Relaxed structures: BaMoO4

In BaMoO4, a fraction x of the Ba atoms was replaced by Sr. Every composition used one cell of 12 atoms with 2 of these sites, and the atoms and the lattice relaxed.

BaSrMo2O8 (I-4), relaxed in LDA (Quantum ESPRESSO):
{"group": "I-4", "cell": {"a": 5.43, "c": 12.01}, "sites": [["Ba", "2c", 0, 0.5, 0.25], ["Mo", "2a", 0, 0, 0], ["Mo", "2d", 0, 0.5, 0.75], ["O", "8g", 0.1271, 0.2636, 0.6664], ["O", "8g", 0.149, 0.7709, 0.0799], ["Sr", "2b", 0, 0, 0.5]]}
